Relaxed structures: CoPt

In CoPt, the spins of the Co atoms were started parallel, alternating in sign from one plane of Co to the next, or absent. Indices refer to the conventional cell of the ordered crystal (R-3m). On the cubic axes of the simpler crystal in which Co and Pt aren't told apart, (0001) is of the type {111}, (11-20) is of the type {110} and (10-11) is of the type {311}. The atoms, the lattice and the sizes of the moments relaxed in each state.

CoPt (R-3m), spins ferromagnetic, relaxed in PBEsol (VASP):
{"group": "R-3m", "cell": {"a": 2.664, "c": 12.74}, "sites": [["Co", "3a", 0, 0, 0], ["Pt", "3b", 0, 0, 0.5]]}

CoPt (R-3m), spins alternating (0001) planes, relaxed in PBEsol (VASP):
{"group": "R-3m", "cell": {"a": 2.671, "c": 12.628}, "sites": [["Co", "3a", 0, 0, 0], ["Pt", "3b", 0, 0, 0.5]]}

CoPt (started in R-3m), spins alternating (11-20) planes, relaxed in PBEsol (VASP):
{"group": "C2/m", "cell": {"a": 4.643, "b": 2.654, "c": 4.498, "beta": 110.47}, "sites": [["Co", "2a", 0, 0, 0], ["Pt", "2d", 0, 0.5, 0.5]]}

CoPt (started in R-3m), spins alternating (10-11) planes, relaxed in PBEsol (VASP):
{"group": "C2/m", "cell": {"a": 4.635, "b": 2.669, "c": 4.474, "beta": 110.4}, "sites": [["Co", "2a", 0, 0, 0], ["Pt", "2d", 0, 0.5, 0.5]]}

CoPt (R-3m), no spin, relaxed in PBEsol (VASP):
{"group": "R-3m", "cell": {"a": 2.659, "c": 12.463}, "sites": [["Co", "3a", 0, 0, 0], ["Pt", "3b", 0, 0, 0.5]]}
